Computed properties of TaVSe2 (R-3m)

This crystal was built from TaVS2 (R-3m; itself made from VO by substitution) by replacing S by Se.

Method
The geometry is from PBEsol (GPAW, 500 eV cutoff) under symmetry constraints. Values from the machine-learned potential SevenNet-l3i5 follow a separate relaxation.

Computing times, on virtual CPUs of a shared server
Method | k-points | One run
PBEsol (GPAW) | 14×14×14 | 2.8 min on 8 CPUs
TPSS (VASP) | 14×14×14 | not given
SevenNet-l3i5 | n/a | under 1 s on 1 CPU
One run is the wall time to compute the 4-atom cell from scratch, at fixed geometry with those k-points, plus any analysis of its bands, orbitals and charges, which differs between methods.

A machine-learned potential finds that this structure, once disturbed, distorts and gains at least 249 meV per atom. The density of states is a broadened average over interpolated bands, and can be 20% or more from the value at the Fermi level itself. The properties listed below are for a state without spin. A further run found that under PBEsol a magnetic state lies lower, so the missing moment comes from the set-up and isn't that functional's prediction. The Fermi velocity is from interpolated bands, which at times puts it 10 to 20% too low.

Structure
The crystal is trigonal (R-3m). Its primitive cell in JSON:
{"lattice_angstrom": [[1.5657, 2.7118, 0.0], [-1.5657, 2.7118, 0.0], [0.0, -1.8079, 7.6046]], "species": ["Se", "Se", "V", "Ta"], "fractional": [[0.7544, 0.7544, 0.2631], [0.2456, 0.2456, 0.7369], [0.5, 0.5, 0.5], [0.0, 0.0, 0.0]]}

Properties
Formation energy (eV/atom): PBEsol gives −0.212, SevenNet-l3i5 gives −0.184
Volume per atom (Å³): PBEsol gives 16.14, SevenNet-l3i5 gives 16.68
Bulk modulus (GPa): SevenNet-l3i5 gives 92
Density of states at E_F (states/eV per atom): PBEsol gives 1.13
Mean Fermi velocity (10⁵ m/s): PBEsol gives 3.3

It has no band gap in PBEsol, and the states at the Fermi level are mainly V d and Ta d.

Stability
At 0 K, SevenNet-l3i5 finds it unstable, with imaginary vibration in a supercell of 64 atoms (down to 118i cm⁻¹).